Relaxed structures: Ti2PdSi2

In Ti2PdSi2, one Si atom in 12 (next to 3 Pd, 1 Si and 5 Ti) was replaced by As or Sn. All runs used one cell of 30 atoms, in which the atoms and the lattice relaxed.

Ti2PdSi2 (C2/m), relaxed in r2SCAN (our DFT code):
{"group": "C2/m", "cell": {"a": 9.92, "b": 3.8, "c": 9.043, "beta": 118.19}, "sites": [["Pd", "4i", 0.2144, 0.5, 0.8607], ["Si", "4i", 0.0322, 0.5, 0.3884], ["Si", "4i", 0.1303, 0.5, 0.075], ["Ti", "4i", 0.0154, 0, 0.1859], ["Ti", "4i", 0.1895, 0, 0.5965]]}

Ti2PdSi2 (C2/m), relaxed in PBEsol (our DFT code):
{"group": "C2/m", "cell": {"a": 9.839, "b": 3.793, "c": 8.965, "beta": 117.95}, "sites": [["Pd", "4i", 0.2144, 0.5, 0.8602], ["Si", "4i", 0.034, 0.5, 0.3882], ["Si", "4i", 0.1309, 0.5, 0.0764], ["Ti", "4i", 0.0142, 0, 0.185], ["Ti", "4i", 0.1876, 0, 0.5968]]}

Ti2PdSi2 (C2/m), relaxed in SG4 (VASP):
{"group": "C2/m", "cell": {"a": 9.835, "b": 3.795, "c": 8.959, "beta": 117.91}, "sites": [["Pd", "4i", 0.2146, 0.5, 0.8606], ["Si", "4i", 0.0337, 0.5, 0.3881], ["Si", "4i", 0.1307, 0.5, 0.0765], ["Ti", "4i", 0.0138, 0, 0.1847], ["Ti", "4i", 0.1874, 0, 0.5969]]}

Ti2PdSi2 (C2/m), relaxed in r2SCAN+SOC (our DFT code):
{"group": "C2/m", "cell": {"a": 9.924, "b": 3.796, "c": 9.047, "beta": 118.2}, "sites": [["Pd", "4i", 0.2143, 0.5, 0.8607], ["Si", "4i", 0.0321, 0.5, 0.3884], ["Si", "4i", 0.1302, 0.5, 0.0749], ["Ti", "4i", 0.0156, 0, 0.1859], ["Ti", "4i", 0.1897, 0, 0.5966]]}

Ti2PdSi2 (C2/m), relaxed in HSE06 (our DFT code):
{"group": "C2/m", "cell": {"a": 9.85, "b": 3.814, "c": 8.985, "beta": 118.22}, "sites": [["Pd", "4i", 0.2154, 0.5, 0.8624], ["Si", "4i", 0.032, 0.5, 0.3876], ["Si", "4i", 0.1309, 0.5, 0.0784], ["Ti", "4i", 0.0146, 0, 0.1879], ["Ti", "4i", 0.1894, 0, 0.5935]]}

As substituting for Si (next to 3 Pd, 1 Si and 5 Ti) in Ti2PdSi2 (C2/m), 1 in 12, relaxed in r2SCAN (our DFT code):
30
Lattice="-4.9791 -5.6985 0.0096 -4.9791 5.6985 0.0096 4.2736 0 -8.0031" pbc="T T T"
Si 0.261 -3.809 -7.407
Si 0.367 0 -7.355
Si 0.261 3.809 -7.407
Pd 1.557 -1.93 -6.874
Pd 1.557 1.93 -6.874
Pd -3.446 0 -6.838
Ti -1.316 -1.901 -6.485
Ti -6.317 0 -6.494
Ti -1.316 1.901 -6.485
Si -2.043 -3.799 -4.884
Si -2.047 0 -4.875
Si -2.043 3.799 -4.884
Ti -4.33 -1.901 -4.762
Ti 0.644 0 -4.766
Ti -4.33 1.901 -4.762
Ti -1.362 -1.898 -3.225
Ti -6.353 0 -3.218
Ti -1.362 1.898 -3.225
Si -3.647 -3.81 -3.115
Si -3.645 0 -3.103
Si -3.647 3.81 -3.115
Ti -4.343 -1.94 -1.491
Ti 0.6 0 -1.499
Ti -4.343 1.94 -1.491
Pd -7.263 -1.924 -1.126
Pd -2.272 0 -1.127
Pd -7.263 1.924 -1.126
Si -5.969 -3.804 -0.583
As -5.891 0 -0.58
Si -5.969 3.804 -0.583

As substituting for Si (next to 3 Pd, 1 Si and 5 Ti) in Ti2PdSi2 (C2/m), 1 in 12, relaxed in PBEsol (our DFT code):
30
Lattice="-4.9355 -5.6927 -0.0011 -4.9355 5.6927 -0.0011 4.2191 0 -7.9341" pbc="T T T"
Si 0.241 -3.805 -7.337
Si 0.348 0 -7.287
Si 0.241 3.805 -7.337
Pd 1.527 -1.929 -6.817
Pd -3.43 0 -6.801
Pd 1.527 1.929 -6.817
Ti -1.329 -1.894 -6.451
Ti -6.286 0 -6.465
Ti -1.329 1.894 -6.451
Si -2.016 -3.794 -4.853
Si -2.016 3.794 -4.853
Si -2.025 0 -4.845
Ti -4.281 -1.899 -4.737
Ti 0.648 0 -4.729
Ti -4.281 1.899 -4.737
Ti -1.378 -1.896 -3.202
Ti -6.324 0 -3.203
Ti -1.378 1.896 -3.202
Si -3.639 -3.804 -3.097
Si -3.64 0 -3.087
Si -3.639 3.804 -3.097
Ti -4.299 -1.933 -1.48
Ti 0.602 0 -1.478
Ti -4.299 1.933 -1.48
Pd -7.197 -1.918 -1.132
Pd -2.252 0 -1.127
Pd -7.197 1.918 -1.132
Si -5.918 -3.8 -0.605
As -5.84 0 -0.602
Si -5.918 3.8 -0.605

As substituting for Si (next to 3 Pd, 1 Si and 5 Ti) in Ti2PdSi2 (C2/m), 1 in 12, relaxed in SG4 (VASP):
30
Lattice="-4.9295 -5.7002 -0.004 -4.9295 5.7002 -0.004 4.2093 0 -7.9289" pbc="T T T"
Si 0.234 -3.81 -7.332
Si 0.341 0 -7.282
Si 0.234 3.81 -7.332
Pd 1.518 -1.932 -6.816
Pd -3.432 0 -6.805
Pd 1.518 1.932 -6.816
Ti -1.338 -1.896 -6.453
Ti -6.289 0 -6.47
Ti -1.338 1.896 -6.453
Si -2.019 -3.798 -4.854
Si -2.019 3.798 -4.854
Si -2.028 0 -4.846
Ti -4.274 -1.901 -4.737
Ti 0.65 0 -4.726
Ti -4.274 1.901 -4.737
Ti -1.383 -1.898 -3.202
Ti -6.322 0 -3.207
Ti -1.383 1.898 -3.202
Si -3.634 -3.809 -3.096
Si -3.635 0 -3.087
Si -3.634 3.809 -3.096
Ti -4.289 -1.935 -1.478
Ti 0.607 0 -1.474
Ti -4.289 1.935 -1.478
Pd -7.186 -1.92 -1.132
Pd -2.246 0 -1.125
Pd -7.186 1.92 -1.132
Si -5.909 -3.805 -0.61
As -5.833 0 -0.609
Si -5.909 3.805 -0.61

As substituting for Si (next to 3 Pd, 1 Si and 5 Ti) in Ti2PdSi2 (C2/m), 1 in 12, relaxed in r2SCAN+SOC (our DFT code):
30
Lattice="-4.9826 -5.6917 0.0102 -4.9826 5.6917 0.0102 4.2775 0 -8.0035" pbc="T T T"
Si 0.261 -3.805 -7.408
Si 0.368 0 -7.354
Si 0.261 3.805 -7.408
Pd 1.56 -1.929 -6.876
Pd 1.56 1.929 -6.876
Pd -3.446 0 -6.839
Ti -1.315 -1.899 -6.484
Ti -6.319 0 -6.493
Ti -1.315 1.899 -6.484
Si -2.045 -3.794 -4.884
Si -2.049 0 -4.874
Si -2.045 3.794 -4.884
Ti -4.334 -1.899 -4.763
Ti 0.645 0 -4.767
Ti -4.334 1.899 -4.763
Ti -1.361 -1.896 -3.223
Ti -6.357 0 -3.215
Ti -1.361 1.896 -3.223
Si -3.648 -3.805 -3.114
Si -3.648 0 -3.103
Si -3.648 3.805 -3.114
Ti -4.347 -1.938 -1.491
Ti 0.599 0 -1.5
Ti -4.347 1.938 -1.491
Pd -7.269 -1.921 -1.123
Pd -2.275 0 -1.126
Pd -7.269 1.921 -1.123
Si -5.972 -3.8 -0.582
As -5.892 0 -0.578
Si -5.972 3.8 -0.582

As substituting for Si (next to 3 Pd, 1 Si and 5 Ti) in Ti2PdSi2 (C2/m), 1 in 12, relaxed in HSE06 (our DFT code):
30
Lattice="-4.9539 -5.7012 0.0103 -4.9539 5.7012 0.0103 4.2531 0 -7.9533" pbc="T T T"
Si 0.253 -3.81 -7.339
Si 0.356 0 -7.291
Si 0.253 3.81 -7.339
Pd 1.549 -1.928 -6.844
Pd -3.422 0 -6.81
Pd 1.549 1.928 -6.844
Ti -1.32 -1.9 -6.434
Ti -6.291 0 -6.438
Ti -1.32 1.9 -6.434
Si -2.029 -3.8 -4.858
Si -2.029 3.8 -4.858
Si -2.034 0 -4.848
Ti -4.317 -1.903 -4.716
Ti 0.631 0 -4.72
Ti -4.317 1.903 -4.716
Ti -1.345 -1.898 -3.219
Ti -6.31 0 -3.212
Ti -1.345 1.898 -3.219
Si -3.631 -3.811 -3.089
Si -3.631 0 -3.079
Si -3.631 3.811 -3.089
Ti -4.311 -1.939 -1.491
Ti 0.608 0 -1.501
Ti -4.311 1.939 -1.491
Pd -7.224 -1.921 -1.105
Pd -2.262 0 -1.108
Pd -7.224 1.921 -1.105
Si -5.931 -3.807 -0.598
As -5.853 0 -0.596
Si -5.931 3.807 -0.598

Sn substituting for Si (next to 3 Pd, 1 Si and 5 Ti) in Ti2PdSi2 (C2/m), 1 in 12, relaxed in r2SCAN (our DFT code):
30
Lattice="-4.9453 -5.8186 -0.0029 -4.9453 5.8186 -0.0029 4.2251 0 -8.0366" pbc="T T T"
Si 0.272 -3.89 -7.422
Si 0.272 3.89 -7.422
Si 0.371 0 -7.322
Pd 1.531 -1.969 -6.917
Pd 1.531 1.969 -6.917
Pd -3.524 0 -6.75
Ti -6.334 0 -6.552
Ti -1.342 -1.955 -6.505
Ti -1.342 1.955 -6.505
Si -2.037 -3.859 -4.934
Si -2.018 0 -4.898
Si -2.037 3.859 -4.934
Ti -4.312 -1.958 -4.774
Ti 0.665 0 -4.764
Ti -4.312 1.958 -4.774
Ti -6.361 0 -3.365
Ti -1.359 -1.915 -3.263
Ti -1.359 1.915 -3.263
Si -3.632 -3.905 -3.156
Si -3.632 3.905 -3.156
Si -3.652 0 -3.115
Ti -4.284 -2.023 -1.547
Ti 0.667 0 -1.489
Ti -4.284 2.023 -1.547
Pd -7.228 -2.092 -1.186
Pd -7.228 2.092 -1.186
Pd -2.257 0 -1.125
Si -5.897 -3.921 -0.612
Sn -5.961 0 -0.624
Si -5.897 3.921 -0.612

Sn substituting for Si (next to 3 Pd, 1 Si and 5 Ti) in Ti2PdSi2 (C2/m), 1 in 12, relaxed in PBEsol (our DFT code):
30
Lattice="-4.8997 -5.8127 -0.0172 -4.8997 5.8127 -0.0172 4.1628 0 -7.9688" pbc="T T T"
Si 0.251 -3.887 -7.36
Si 0.251 3.887 -7.36
Si 0.344 0 -7.263
Pd 1.492 -1.966 -6.862
Pd 1.492 1.966 -6.862
Pd -3.516 0 -6.698
Ti -1.362 -1.95 -6.477
Ti -6.306 0 -6.53
Ti -1.362 1.95 -6.477
Si -2.015 -3.854 -4.907
Si -1.99 0 -4.873
Si -2.015 3.854 -4.907
Ti -4.266 -1.963 -4.754
Ti -4.266 1.963 -4.754
Ti 0.668 0 -4.732
Ti -6.336 0 -3.354
Ti -1.38 -1.91 -3.242
Ti -1.38 1.91 -3.242
Si -3.629 -3.903 -3.141
Si -3.648 0 -3.107
Si -3.629 3.903 -3.141
Ti -4.24 -2.017 -1.539
Ti 0.673 0 -1.465
Ti -4.24 2.017 -1.539
Pd -7.155 -2.09 -1.206
Pd -7.155 2.09 -1.206
Pd -2.237 0 -1.133
Si -5.842 -3.921 -0.636
Sn -5.909 0 -0.643
Si -5.842 3.921 -0.636

Sn substituting for Si (next to 3 Pd, 1 Si and 5 Ti) in Ti2PdSi2 (C2/m), 1 in 12, relaxed in SG4 (VASP):
30
Lattice="-4.8976 -5.8169 -0.0193 -4.8976 5.8169 -0.0193 4.1577 0 -7.9624" pbc="T T T"
Si 0.246 -3.89 -7.354
Si 0.246 3.89 -7.354
Si 0.337 0 -7.259
Pd 1.487 -1.966 -6.862
Pd 1.487 1.966 -6.862
Pd -3.519 0 -6.7
Ti -1.368 -1.952 -6.477
Ti -6.309 0 -6.533
Ti -1.368 1.952 -6.477
Si -2.019 -3.857 -4.906
Si -1.993 0 -4.872
Si -2.019 3.857 -4.906
Ti -4.263 -1.965 -4.754
Ti -4.263 1.965 -4.754
Ti 0.668 0 -4.729
Ti -6.334 0 -3.355
Ti -1.384 -1.912 -3.241
Ti -1.384 1.912 -3.241
Si -3.626 -3.905 -3.139
Si -3.644 0 -3.106
Si -3.626 3.905 -3.139
Ti -4.236 -2.017 -1.537
Ti 0.676 0 -1.46
Ti -4.236 2.017 -1.537
Pd -7.151 -2.09 -1.204
Pd -7.151 2.09 -1.204
Pd -2.235 0 -1.13
Si -5.837 -3.923 -0.639
Sn -5.905 0 -0.647
Si -5.837 3.923 -0.639

Sn substituting for Si (next to 3 Pd, 1 Si and 5 Ti) in Ti2PdSi2 (C2/m), 1 in 12, relaxed in r2SCAN+SOC (our DFT code):
30
Lattice="-4.9472 -5.8134 -0.0029 -4.9472 5.8134 -0.0029 4.2267 0 -8.037" pbc="T T T"
Si 0.272 -3.887 -7.423
Si 0.272 3.887 -7.423
Si 0.37 0 -7.324
Pd 1.532 -1.967 -6.918
Pd 1.532 1.967 -6.918
Pd -3.525 0 -6.75
Ti -1.342 -1.953 -6.505
Ti -6.336 0 -6.549
Ti -1.342 1.953 -6.505
Si -2.039 -3.855 -4.934
Si -2.019 0 -4.899
Si -2.039 3.855 -4.934
Ti -4.316 -1.957 -4.776
Ti 0.664 0 -4.765
Ti -4.316 1.957 -4.776
Ti -6.363 0 -3.364
Ti -1.358 -1.913 -3.262
Ti -1.358 1.913 -3.262
Si -3.633 -3.9 -3.156
Si -3.633 3.9 -3.156
Si -3.654 0 -3.115
Ti -4.286 -2.021 -1.546
Ti 0.668 0 -1.492
Ti -4.286 2.021 -1.546
Pd -7.231 -2.092 -1.186
Pd -7.231 2.092 -1.186
Pd -2.258 0 -1.126
Si -5.898 -3.918 -0.611
Sn -5.964 0 -0.624
Si -5.898 3.918 -0.611

Sn substituting for Si (next to 3 Pd, 1 Si and 5 Ti) in Ti2PdSi2 (C2/m), 1 in 12, relaxed in HSE06 (our DFT code):
30
Lattice="-4.9154 -5.8275 0.001 -4.9154 5.8275 0.001 4.2057 0 -7.9906" pbc="T T T"
Si 0.262 -3.891 -7.35
Si 0.262 3.891 -7.35
Si 0.368 0 -7.245
Pd 1.525 -1.97 -6.886
Pd 1.525 1.97 -6.886
Pd -3.494 0 -6.737
Ti -1.348 -1.951 -6.452
Ti -6.305 0 -6.491
Ti -1.348 1.951 -6.452
Si -2.017 -3.862 -4.908
Si -2.006 0 -4.873
Si -2.017 3.862 -4.908
Ti -4.291 -1.958 -4.72
Ti 0.651 0 -4.709
Ti -4.291 1.958 -4.72
Ti -6.309 0 -3.369
Ti -1.335 -1.923 -3.261
Ti -1.335 1.923 -3.261
Si -3.603 -3.912 -3.127
Si -3.632 0 -3.09
Si -3.603 3.912 -3.127
Ti -4.238 -2.026 -1.553
Ti -4.238 2.026 -1.553
Ti 0.672 0 -1.499
Pd -7.184 -2.086 -1.15
Pd -2.246 0 -1.104
Pd -7.184 2.086 -1.15
Si -5.858 -3.925 -0.629
Sn -5.899 0 -0.642
Si -5.858 3.925 -0.629
